Relaxed structures: PdAl

In PdAl, a fraction x of the Pd atoms was replaced by Ni. Every composition used one cell of 16 atoms with 8 of these sites, and the atoms and the lattice relaxed.

PdAl (P213), relaxed in r2SCAN (VASP):
{"group": "P2_13", "cell": {"a": 4.865}, "sites": [["Al", "4a", 0.0946, 0.4054, 0.5946], ["Pd", "4a", 0.1022, 0.8978, 0.3978]]}

NiPd7Al8 (R3), relaxed in PBEsol (VASP):
{"group": "R3", "cell": {"a": 6.831, "c": 16.645}, "sites": [["Al", "3a", 0, 0, 0.2978], ["Al", "3a", 0, 0, 0.7999], ["Al", "9b", 0.0412, 0.7754, 0.0655], ["Al", "9b", 0.0454, 0.7671, 0.5679], ["Ni", "3a", 0, 0, 0.9485], ["Pd", "3a", 0, 0, 0.4494], ["Pd", "9b", 0.0976, 0.4009, 0.8511], ["Pd", "9b", 0.0981, 0.402, 0.3503]]}

NiPdAl2 (P21), relaxed in r2SCAN (VASP):
{"group": "P2_1", "cell": {"a": 4.731, "b": 4.738, "c": 4.733, "beta": 90.81}, "sites": [["Al", "2a", 0.1478, 0.5941, 0.3967], ["Al", "2a", 0.3347, 0.9016, 0.9107], ["Ni", "2a", 0.1458, 0.3983, 0.8983], ["Pd", "2a", 0.3515, 0.1059, 0.3945]]}

NiPdAl2 (P21), relaxed in PBEsol (VASP):
{"group": "P2_1", "cell": {"a": 4.724, "b": 4.732, "c": 4.726, "beta": 90.76}, "sites": [["Al", "2a", 0.1483, 0.594, 0.3972], ["Al", "2a", 0.3345, 0.9021, 0.9108], ["Ni", "2a", 0.1462, 0.3981, 0.8978], ["Pd", "2a", 0.352, 0.1059, 0.3947]]}

Ni3PdAl4 (R3), relaxed in r2SCAN (VASP):
{"group": "R3", "cell": {"a": 6.564, "c": 8.127}, "sites": [["Al", "3a", 0, 0, 0.5878], ["Al", "9b", 0.1016, 0.4009, 0.8057], ["Ni", "9b", 0.0286, 0.7663, 0.3669], ["Pd", "3a", 0, 0, 0.8945]]}

Ni3PdAl4 (R3), relaxed in PBEsol (VASP):
{"group": "R3", "cell": {"a": 6.563, "c": 8.117}, "sites": [["Al", "3a", 0, 0, 0.0875], ["Al", "9b", 0.1019, 0.4007, 0.3057], ["Ni", "9b", 0.0285, 0.7657, 0.867], ["Pd", "3a", 0, 0, 0.3944]]}

NiAl (P213), relaxed in r2SCAN (VASP):
{"group": "P2_13", "cell": {"a": 4.575}, "sites": [["Al", "4a", 0.0946, 0.5946, 0.9054], ["Ni", "4a", 0.104, 0.104, 0.104]]}

NiAl (P213), relaxed in PBEsol (VASP):
{"group": "P2_13", "cell": {"a": 4.577}, "sites": [["Al", "4a", 0.0943, 0.5943, 0.9057], ["Ni", "4a", 0.104, 0.104, 0.104]]}
